Relaxed structures: Tl2MnSnTe4

In Tl2MnSnTe4, every Te atom was replaced by S or Se. Each began in the structure of Tl2MnSnTe4, and the atoms and the lattice relaxed within its symmetry.

Tl2MnSnTe4 (I-42m), spin-polarized, relaxed in CAM-B3LYP:
{"group": "I-42m", "cell": {"a": 8.871, "c": 7.282}, "sites": [["Mn", "2a", 0, 0, 0], ["Sn", "2b", 0, 0, 0.5], ["Te", "8i", 0.1676, 0.1676, 0.256], ["Tl", "4c", 0, 0.5, 0]]}

Tl2MnSnS4 (I-42m), spin-polarized, relaxed in PBEsol:
{"group": "I-42m", "cell": {"a": 7.709, "c": 6.43}, "sites": [["Mn", "2a", 0, 0, 0], ["S", "8i", 0.1659, 0.1659, 0.249], ["Sn", "2b", 0, 0, 0.5], ["Tl", "4c", 0, 0.5, 0]]}

Tl2MnSnS4 (I-42m), spin-polarized, relaxed in CAM-B3LYP:
{"group": "I-42m", "cell": {"a": 8.08, "c": 6.641}, "sites": [["Mn", "2a", 0, 0, 0], ["S", "8i", 0.1575, 0.1575, 0.2602], ["Sn", "2b", 0, 0, 0.5], ["Tl", "4c", 0, 0.5, 0]]}

Tl2MnSnSe4 (I-42m), spin-polarized, relaxed in PBEsol:
{"group": "I-42m", "cell": {"a": 7.966, "c": 6.609}, "sites": [["Mn", "2a", 0, 0, 0], ["Se", "8i", 0.1724, 0.1724, 0.2471], ["Sn", "2b", 0, 0, 0.5], ["Tl", "4c", 0, 0.5, 0]]}

Tl2MnSnSe4 (I-42m), spin-polarized, relaxed in CAM-B3LYP:
{"group": "I-42m", "cell": {"a": 8.365, "c": 6.866}, "sites": [["Mn", "2a", 0, 0, 0], ["Se", "8i", 0.1623, 0.1623, 0.2586], ["Sn", "2b", 0, 0, 0.5], ["Tl", "4c", 0, 0.5, 0]]}

Tl2MnSnSe4 (I-42m), held on the lattice of Tl2MnSnTe4, spin-polarized, relaxed in r2SCAN:
{"group": "I-42m", "cell": {"a": 8.65, "c": 7.128}, "sites": [["Mn", "2a", 0, 0, 0], ["Se", "8i", 0.1564, 0.1564, 0.2577], ["Sn", "2b", 0, 0, 0.5], ["Tl", "4c", 0, 0.5, 0]]}

Tl2MnSnSe4 (I-42m), held on the lattice of Tl2MnSnTe4, spin-polarized, relaxed in PBEsol:
{"group": "I-42m", "cell": {"a": 8.394, "c": 6.898}, "sites": [["Mn", "2a", 0, 0, 0], ["Se", "8i", 0.1617, 0.1617, 0.2505], ["Sn", "2b", 0, 0, 0.5], ["Tl", "4c", 0, 0.5, 0]]}

Tl2MnSnSe4 (I-42m), held on the lattice of Tl2MnSnTe4, spin-polarized, relaxed in CAM-B3LYP:
{"group": "I-42m", "cell": {"a": 8.87, "c": 7.284}, "sites": [["Mn", "2a", 0, 0, 0], ["Se", "8i", 0.1505, 0.1505, 0.2623], ["Sn", "2b", 0, 0, 0.5], ["Tl", "4c", 0, 0.5, 0]]}
